Relaxed structures: Sn2SSe3

Sheets with different numbers of (100) layers were taken from layered Sn2SSe3, stacked as in the bulk. Indices refer to the conventional cell of the ordered crystal (Cm). On the hexagonal axes of the simpler crystal in which S and Se aren't told apart, (100) is of the type {0001}. Each sheet stands free in vacuum, and its atoms and in-plane lattice relaxed.

Sn2SSe3 (Cm), relaxed in HSE06+D3 (VASP):
{"group": "Cm", "cell": {"a": 26.061, "b": 3.773, "c": 6.526, "beta": 104.44}, "sites": [["S", "2a", 0.193, 0.5, 0.0259], ["S", "2a", 0.4428, 0, 0.7753], ["Se", "2a", 0.0609, 0.5, 0.2274], ["Se", "2a", 0.0616, 0, 0.7289], ["Se", "2a", 0.1864, 0, 0.5195], ["Se", "2a", 0.3112, 0.5, 0.4787], ["Se", "2a", 0.3114, 0, 0.9769], ["Se", "2a", 0.4366, 0.5, 0.2709], ["Sn", "2a", 0.2489, 0.5, 0.7507], ["Sn", "2a", 0.2492, 0, 0.2472], ["Sn", "2a", 0.4988, 0.5, 0.9969], ["Sn", "2a", 0.4992, 0, 0.5016]]}

Sn2SSe3 (Cm), relaxed in rVV10 (our DFT code):
{"group": "Cm", "cell": {"a": 24.945, "b": 3.892, "c": 6.721, "beta": 105.47}, "sites": [["S", "2a", 0.1886, 0.5, 0.0224], ["S", "2a", 0.4381, 0, 0.7693], ["Se", "2a", 0.0657, 0.5, 0.2298], ["Se", "2a", 0.0667, 0, 0.7358], ["Se", "2a", 0.181, 0, 0.5136], ["Se", "2a", 0.3162, 0, 0.9801], ["Se", "2a", 0.3162, 0.5, 0.4846], ["Se", "2a", 0.4316, 0.5, 0.2679], ["Sn", "2a", 0.2484, 0.5, 0.7505], ["Sn", "2a", 0.2496, 0, 0.2474], ["Sn", "2a", 0.4981, 0.5, 0.996], ["Sn", "2a", 0.4998, 0, 0.5026]]}

Sn2SSe3 (Cm), relaxed in r2SCAN+D3(BJ) (our DFT code):
{"group": "Cm", "cell": {"a": 25.534, "b": 3.787, "c": 6.547, "beta": 104.79}, "sites": [["S", "2a", 0.1912, 0.5, 0.0243], ["S", "2a", 0.4409, 0, 0.7731], ["Se", "2a", 0.0627, 0.5, 0.2284], ["Se", "2a", 0.0635, 0, 0.7315], ["Se", "2a", 0.1846, 0, 0.5175], ["Se", "2a", 0.313, 0.5, 0.4806], ["Se", "2a", 0.3132, 0, 0.9783], ["Se", "2a", 0.4349, 0.5, 0.2699], ["Sn", "2a", 0.2488, 0.5, 0.7505], ["Sn", "2a", 0.2492, 0, 0.2472], ["Sn", "2a", 0.4986, 0.5, 0.9967], ["Sn", "2a", 0.4995, 0, 0.5019]]}

A sheet of Sn2SSe3 (Cm), 1 layer, relaxed in HSE06+D3 (VASP):
6
Lattice="6.5216 0 0 0 3.7725 0 0 0 16.2502" pbc="T T F"
Se 2.175 0 6.537
S 5.431 1.886 6.706
Sn 6.512 0 8.121
Sn 3.276 1.886 8.119
Se 4.349 0 9.701
Se 1.095 1.886 9.69

A sheet of Sn2SSe3 (Cm), 1 layer, relaxed in rVV10 (our DFT code):
6
Lattice="6.6712 0 0 0 3.8579 0 0 0 16.2502" pbc="T T F"
Se 2.227 0 6.485
S 5.556 1.929 6.661
Sn 6.661 0 8.119
Sn 3.352 1.929 8.118
Se 4.448 0 9.749
Se 1.118 1.929 9.741

A sheet of Sn2SSe3 (Cm), 2 layers, relaxed in HSE06+D3 (VASP):
12
Lattice="6.5221 0 0 0 3.7721 0 0 0 22.2468" pbc="T T F"
Se 2.182 0 6.369
S 5.433 1.886 6.533
Sn 6.515 0 7.945
Sn 3.28 1.886 7.954
Se 4.357 0 9.531
Se 1.093 1.886 9.517
Se 2.181 0 12.72
S 5.436 1.886 12.883
Sn 6.517 0 14.298
Sn 3.281 1.886 14.299
Se 4.355 0 15.879
Se 1.098 1.886 15.869

A sheet of Sn2SSe3 (Cm), 2 layers, relaxed in rVV10 (our DFT code):
12
Lattice="6.698 0 0 0 3.8736 0 0 0 22.2468" pbc="T T F"
Se 2.249 0 6.492
S 5.571 1.937 6.655
Sn 6.688 0 8.098
Sn 3.369 1.937 8.13
Se 4.483 0 9.749
Se 1.11 1.937 9.729
Se 2.243 0 12.502
S 5.583 1.937 12.67
Sn 6.692 0 14.13
Sn 3.372 1.937 14.135
Se 1.125 1.937 15.749
Se 4.475 0 15.758

A sheet of Sn2SSe3 (Cm), 2 layers, relaxed in r2SCAN+D3(BJ) (our DFT code):
12
Lattice="6.5444 0 0 0 3.7835 0 0 0 22.2468" pbc="T T F"
Se 2.195 0 6.442
S 5.453 1.892 6.602
Sn 6.539 0 8.024
Sn 3.294 1.892 8.038
Se 4.376 0 9.624
Se 1.095 1.892 9.608
Se 2.188 0 12.63
S 5.453 1.892 12.788
Sn 6.536 0 14.216
Sn 3.29 1.892 14.22
Se 4.368 0 15.808
Se 1.097 1.892 15.798
